Relaxed structures: CaNiCuSi2

One point defect at a time was put into CaNiCuSi2: Ca vacancy; N interstitial. The perfect cell has 25 atoms. Its lattice was held, and the atoms relaxed.

A neutral Ca vacancy in CaNiCuSi2 (I-4m2), 25-atom cell, relaxed in r2SCAN:
{"group": "I-4", "cell": {"a": 8.967, "c": 9.675}, "sites": [["Ca", "8g", 0.1001, 0.699, 0.4998], ["Cu", "2c", 0, 0.5, 0.25], ["Cu", "8g", 0.0999, 0.2008, 0.7487], ["Ni", "2d", 0, 0.5, 0.75], ["Ni", "8g", 0.1017, 0.2005, 0.2513], ["Si", "4e", 0, 0, 0.3736], ["Si", "8g", 0.0976, 0.704, 0.1267], ["Si", "8g", 0.0985, 0.7034, 0.8748]]}

A neutral Ca vacancy in CaNiCuSi2 (I-4m2), 25-atom cell, relaxed in PBEsol:
{"group": "I-4", "cell": {"a": 8.907, "c": 9.635}, "sites": [["Ca", "8g", 0.0997, 0.699, 0.4998], ["Cu", "2c", 0, 0.5, 0.25], ["Cu", "8g", 0.1003, 0.2011, 0.7481], ["Ni", "2d", 0, 0.5, 0.75], ["Ni", "8g", 0.1021, 0.2008, 0.252], ["Si", "4e", 0, 0, 0.3738], ["Si", "8g", 0.097, 0.7045, 0.1264], ["Si", "8g", 0.0981, 0.7039, 0.875]]}

A neutral Ca vacancy in CaNiCuSi2 (I-4m2), 25-atom cell, relaxed in r2SCAN+rVV10:
{"group": "I-4", "cell": {"a": 8.937, "c": 9.657}, "sites": [["Ca", "8g", 0.0999, 0.6989, 0.4998], ["Cu", "2c", 0, 0.5, 0.25], ["Cu", "8g", 0.1, 0.201, 0.7484], ["Ni", "2d", 0, 0.5, 0.75], ["Ni", "8g", 0.1018, 0.2006, 0.2515], ["Si", "4e", 0, 0, 0.3738], ["Si", "8g", 0.0974, 0.7044, 0.1265], ["Si", "8g", 0.0983, 0.7038, 0.8751]]}

A neutral N interstitial in CaNiCuSi2 (I-4m2), 25-atom cell, relaxed in r2SCAN:
{"group": "I-4", "cell": {"a": 8.967, "c": 9.675}, "sites": [["Ca", "2c", 0, 0.5, 0.25], ["Ca", "8g", 0.0935, 0.2188, 0.7479], ["Cu", "2b", 0, 0, 0.5], ["Cu", "8g", 0.1067, 0.7158, 0.0131], ["N", "2d", 0, 0.5, 0.75], ["Ni", "2a", 0, 0, 0], ["Ni", "8g", 0.1092, 0.7079, 0.486], ["Si", "4f", 0, 0.5, 0.5755], ["Si", "8g", 0.0971, 0.1934, 0.1305], ["Si", "8g", 0.0983, 0.197, 0.3754]]}

A neutral N interstitial in CaNiCuSi2 (I-4m2), 25-atom cell, relaxed in PBEsol:
26
Lattice="5.9753 1.9918 -4.8177 -5.9753 -1.9918 -4.8177 -1.9918 5.9753 -4.8177" pbc="T T T"
Ni -0.18 5.915 -12.174
Cu -1.903 3.956 -11.91
Ca -4.055 3.984 -9.626
Ca 0.06 4.113 -9.6
N 1.921 5.975 -9.626
Ca 3.779 7.838 -9.6
Si -6.053 1.919 -8.493
Si -2.041 2.001 -8.406
Si 1.897 1.982 -8.406
Si 1.92 5.975 -7.93
Ni -1.955 4.044 -7.356
Cu -4.083 1.831 -7.341
Cu -0.072 1.992 -7.217
Ni -2.124 0.108 -7.077
Ni 1.98 3.875 -7.077
Cu -0.233 6.003 -7.093
Si -4.055 3.984 -6.503
Si -0.081 0.023 -6.028
Si -0.062 3.961 -6.028
Si -4.129 0.006 -5.941
Si 3.985 3.978 -5.941
Ca 2.049 1.859 -4.834
Ca -2.193 2.124 -4.834
Si -0.066 0.073 -3.675
Cu -2.036 0.161 -2.523
Ni -0.072 1.992 -2.399

A neutral N interstitial in CaNiCuSi2 (I-4m2), 25-atom cell, relaxed in r2SCAN+rVV10:
{"group": "I-4", "cell": {"a": 8.937, "c": 9.657}, "sites": [["Ca", "2c", 0, 0.5, 0.25], ["Ca", "8g", 0.0934, 0.2191, 0.7479], ["Cu", "2b", 0, 0, 0.5], ["Cu", "8g", 0.1065, 0.7161, 0.0131], ["N", "2d", 0, 0.5, 0.75], ["Ni", "2a", 0, 0, 0], ["Ni", "8g", 0.1095, 0.7079, 0.486], ["Si", "4f", 0, 0.5, 0.5753], ["Si", "8g", 0.0971, 0.1932, 0.1309], ["Si", "8g", 0.0983, 0.1971, 0.3754]]}
